Relaxed structures: ScRuRh2B

In ScRuRh2B, every Sc atom was replaced by Zr, La or Hf. Each began in the structure of ScRuRh2B, and the atoms and the lattice relaxed within its symmetry.

ScRuRh2B (P4/mmm), relaxed in revTPSS (VASP):
{"group": "P4/mmm", "cell": {"a": 4.067, "c": 4.121}, "sites": [["B", "1d", 0.5, 0.5, 0.5], ["Rh", "2e", 0, 0.5, 0.5], ["Ru", "1c", 0.5, 0.5, 0], ["Sc", "1a", 0, 0, 0]]}

ScRuRh2B (P4/mmm), relaxed in OFR2 (VASP):
{"group": "P4/mmm", "cell": {"a": 4.061, "c": 4.119}, "sites": [["B", "1d", 0.5, 0.5, 0.5], ["Rh", "2e", 0, 0.5, 0.5], ["Ru", "1c", 0.5, 0.5, 0], ["Sc", "1a", 0, 0, 0]]}

ZrRuRh2B (P4/mmm), relaxed in PBEsol (our DFT code):
{"group": "P4/mmm", "cell": {"a": 4.069, "c": 4.114}, "sites": [["B", "1d", 0.5, 0.5, 0.5], ["Rh", "2e", 0, 0.5, 0.5], ["Ru", "1c", 0.5, 0.5, 0], ["Zr", "1a", 0, 0, 0]]}

ZrRuRh2B (P4/mmm), relaxed in revTPSS (VASP):
{"group": "P4/mmm", "cell": {"a": 4.084, "c": 4.124}, "sites": [["B", "1d", 0.5, 0.5, 0.5], ["Rh", "2e", 0, 0.5, 0.5], ["Ru", "1c", 0.5, 0.5, 0], ["Zr", "1a", 0, 0, 0]]}

ZrRuRh2B (P4/mmm), relaxed in OFR2 (VASP):
{"group": "P4/mmm", "cell": {"a": 4.079, "c": 4.125}, "sites": [["B", "1d", 0.5, 0.5, 0.5], ["Rh", "2e", 0, 0.5, 0.5], ["Ru", "1c", 0.5, 0.5, 0], ["Zr", "1a", 0, 0, 0]]}

LaRuRh2B (P4/mmm), relaxed in PBEsol (our DFT code):
{"group": "P4/mmm", "cell": {"a": 4.21, "c": 4.243}, "sites": [["B", "1d", 0.5, 0.5, 0.5], ["La", "1a", 0, 0, 0], ["Rh", "2e", 0, 0.5, 0.5], ["Ru", "1c", 0.5, 0.5, 0]]}

LaRuRh2B (P4/mmm), relaxed in revTPSS (VASP):
{"group": "P4/mmm", "cell": {"a": 4.228, "c": 4.255}, "sites": [["B", "1d", 0.5, 0.5, 0.5], ["La", "1a", 0, 0, 0], ["Rh", "2e", 0, 0.5, 0.5], ["Ru", "1c", 0.5, 0.5, 0]]}

LaRuRh2B (P4/mmm), relaxed in OFR2 (VASP):
{"group": "P4/mmm", "cell": {"a": 4.224, "c": 4.258}, "sites": [["B", "1d", 0.5, 0.5, 0.5], ["La", "1a", 0, 0, 0], ["Rh", "2e", 0, 0.5, 0.5], ["Ru", "1c", 0.5, 0.5, 0]]}

HfRuRh2B (P4/mmm), relaxed in PBEsol (our DFT code):
{"group": "P4/mmm", "cell": {"a": 4.059, "c": 4.103}, "sites": [["B", "1d", 0.5, 0.5, 0.5], ["Hf", "1a", 0, 0, 0], ["Rh", "2e", 0, 0.5, 0.5], ["Ru", "1c", 0.5, 0.5, 0]]}

HfRuRh2B (P4/mmm), relaxed in revTPSS (VASP):
{"group": "P4/mmm", "cell": {"a": 4.068, "c": 4.108}, "sites": [["B", "1d", 0.5, 0.5, 0.5], ["Hf", "1a", 0, 0, 0], ["Rh", "2e", 0, 0.5, 0.5], ["Ru", "1c", 0.5, 0.5, 0]]}

HfRuRh2B (P4/mmm), relaxed in OFR2 (VASP):
{"group": "P4/mmm", "cell": {"a": 4.063, "c": 4.108}, "sites": [["B", "1d", 0.5, 0.5, 0.5], ["Hf", "1a", 0, 0, 0], ["Rh", "2e", 0, 0.5, 0.5], ["Ru", "1c", 0.5, 0.5, 0]]}

LaRuRh2B (P4/mmm), held on the lattice of ScRuRh2B, relaxed in r2SCAN (our DFT code):
{"group": "P4/mmm", "cell": {"a": 4.071, "c": 4.13}, "sites": [["B", "1d", 0.5, 0.5, 0.5], ["La", "1a", 0, 0, 0], ["Rh", "2e", 0, 0.5, 0.5], ["Ru", "1c", 0.5, 0.5, 0]]}

LaRuRh2B (P4/mmm), held on the lattice of ScRuRh2B, relaxed in PBEsol (our DFT code):
{"group": "P4/mmm", "cell": {"a": 4.05, "c": 4.106}, "sites": [["B", "1d", 0.5, 0.5, 0.5], ["La", "1a", 0, 0, 0], ["Rh", "2e", 0, 0.5, 0.5], ["Ru", "1c", 0.5, 0.5, 0]]}

LaRuRh2B (P4/mmm), held on the lattice of ScRuRh2B, relaxed in revTPSS (VASP):
{"group": "P4/mmm", "cell": {"a": 4.067, "c": 4.121}, "sites": [["B", "1d", 0.5, 0.5, 0.5], ["La", "1a", 0, 0, 0], ["Rh", "2e", 0, 0.5, 0.5], ["Ru", "1c", 0.5, 0.5, 0]]}

LaRuRh2B (P4/mmm), held on the lattice of ScRuRh2B, relaxed in OFR2 (VASP):
{"group": "P4/mmm", "cell": {"a": 4.061, "c": 4.119}, "sites": [["B", "1d", 0.5, 0.5, 0.5], ["La", "1a", 0, 0, 0], ["Rh", "2e", 0, 0.5, 0.5], ["Ru", "1c", 0.5, 0.5, 0]]}
